YScRhPt (P4mm)

The starting structure is a calculated one from the Alexandria database (agm005181511).

How was it computed?
Our DFT code relaxed the cell in r2SCAN, with our DFT code's soft PAW datasets, plane waves to 500 eV, Gaussian smearing of 0.1 eV. That geometry also served for EV93 (VASP). A copy was also relaxed with PBEsol (VASP) and the machine-learned potential PET-OMAD-S.

Computing times, on virtual CPUs of a shared Intel Xeon server
Method | k-points | One run
r2SCAN (our DFT code) | 11×11×6 | 61 s on 1 CPU
r2SCAN (VASP) | 11×11×6 | not given
PBEsol (VASP) | 11×11×6 | not given
EV93 (VASP) | 11×11×6 | not given
r2SCAN+SOC (our DFT code) | 11×11×6 | 2.9 min on 1 CPU
HSE06 (our DFT code) | 10×10×6 | 96 s on 4 CPUs
HSE12s (our DFT code) | 10×10×6 | 2.4 min on 4 CPUs
PET-OMAD-S | n/a | under 1 s on 1 CPU
PBEsol+DMFT (w2dynamics) | 10×10×6 | not given
One run is the wall time to compute the 4-atom cell from scratch, at fixed geometry with those k-points, plus any analysis of its bands, orbitals and charges, which differs between methods. DMFT's k-points and times are for primitive cells, which can have fewer atoms, and one run covers its bands and all the iterations of its loop.

The Fermi velocity is from interpolated bands, which at times puts it 10 to 20% too low. EV93 is Engel and Vosko's GGA, whose exchange was fitted to atoms' potentials and not to energies. The density of states is a broadened average over interpolated bands, and can be 20% or more from the value at the Fermi level itself.

What does the calculation predict?
Property | r2SCAN | PBEsol | PET-OMAD-S | EV93
Formation energy (eV/atom) | −1.134 | −1.027 | −1.035 | n/a
Volume per atom (Å³) | 18.81 | 18.33 | 18.27 | n/a
Bulk modulus (GPa) | n/a | n/a | 124 | n/a
Density of states at E_F (states/eV per atom) | 0.44 | 0.49 | n/a | 0.49
Highest phonon at Γ (cm⁻¹) | n/a | 270 | 259 | n/a
Mean Fermi velocity (10⁵ m/s) | 6.2 | 5.6 | n/a | 5.6

It has no band gap in r2SCAN. It has none in HSE06 or HSE12s either. With 15×15×8 k-points in place of 11×11×6, r2SCAN gives a density of states at E_F of 0.52 states/eV per atom and a mean Fermi velocity of 5.6 × 10⁵ m/s. Dynamical mean-field theory (PBEsol+DMFT in w2dynamics; U = 4.5 eV and J = 0.67 eV on Rh d) describes the paramagnet at 600 K. Such results depend on U and J. The paramagnet is a Fermi liquid. It has a mass enhancement of 1.0 and no large unscreened d moment.

What is known of its stability?
At 0 K, PBEsol finds no imaginary vibration at the zone centre.

Where are the atoms?
{"space_group": "P4mm (No. 99)", "abc_angstrom": [3.345, 3.345, 6.727], "angles": [90, 90, 90], "sites": [["Sc", "1a", 0, 0, 0.4925], ["Y", "1a", 0, 0, 0.9971], ["Rh", "1b", 0.5, 0.5, 0.266], ["Pt", "1b", 0.5, 0.5, 0.7238]]}